Relaxed structures: WRuIr2

In WRuIr2, every Ir atom was replaced by Al, Cu or Ag. Each began in the structure of WRuIr2, and the atoms and the lattice relaxed within its symmetry.

WRuIr2 (Ama2), relaxed in PBEsol:
{"group": "Ama2", "cell": {"a": 4.36, "b": 9.457, "c": 5.48}, "sites": [["Ir", "4b", 0.25, 0.1661, 0.5032], ["Ir", "4b", 0.25, 0.4171, 0.7539], ["Ru", "4b", 0.25, 0.4175, 0.2521], ["W", "4b", 0.25, 0.1653, 0.9999]]}

WRuIr2 (Ama2), relaxed in r2SCAN+D3(BJ)-ATM:
{"group": "Ama2", "cell": {"a": 4.368, "b": 9.481, "c": 5.495}, "sites": [["Ir", "4b", 0.25, 0.1663, 0.503], ["Ir", "4b", 0.25, 0.4172, 0.7539], ["Ru", "4b", 0.25, 0.4175, 0.2523], ["W", "4b", 0.25, 0.1651, 0.9998]]}

WRuCu2 (Ama2), relaxed in PBEsol:
{"group": "Ama2", "cell": {"a": 4.324, "b": 9.14, "c": 5.26}, "sites": [["Cu", "4b", 0.25, 0.0793, 0.7406], ["Cu", "4b", 0.25, 0.3429, 0.0053], ["Ru", "4b", 0.25, 0.0947, 0.2413], ["W", "4b", 0.25, 0.3321, 0.5037]]}

WRuCu2 (Ama2), relaxed in r2SCAN+D3(BJ)-ATM:
{"group": "Ama2", "cell": {"a": 4.336, "b": 9.141, "c": 5.278}, "sites": [["Cu", "4b", 0.25, 0.1563, 0.4945], ["Cu", "4b", 0.25, 0.4204, 0.7603], ["Ru", "4b", 0.25, 0.4039, 0.2589], ["W", "4b", 0.25, 0.1668, 0.9954]]}

WRuAg2 (Ama2), relaxed in PBEsol:
{"group": "Ama2", "cell": {"a": 4.534, "b": 9.569, "c": 5.791}, "sites": [["Ag", "4b", 0.25, 0.1625, 0.4996], ["Ag", "4b", 0.25, 0.4077, 0.7662], ["Ru", "4b", 0.25, 0.4084, 0.2737], ["W", "4b", 0.25, 0.1378, 0.9696]]}

WRuAg2 (Ama2), relaxed in r2SCAN+D3(BJ)-ATM:
{"group": "Ama2", "cell": {"a": 4.547, "b": 9.526, "c": 5.946}, "sites": [["Ag", "4b", 0.25, 0.1571, 0.501], ["Ag", "4b", 0.25, 0.4023, 0.7661], ["Ru", "4b", 0.25, 0.4038, 0.2767], ["W", "4b", 0.25, 0.1309, 0.9653]]}

WRuAl2 (Ama2), held on the lattice of WRuIr2, relaxed in r2SCAN:
{"group": "Ama2", "cell": {"a": 4.373, "b": 9.494, "c": 5.502}, "sites": [["Al", "4b", 0.25, 0.1541, 0.5099], ["Al", "4b", 0.25, 0.4178, 0.7449], ["Ru", "4b", 0.25, 0.4, 0.2436], ["W", "4b", 0.25, 0.1673, 0.0106]]}
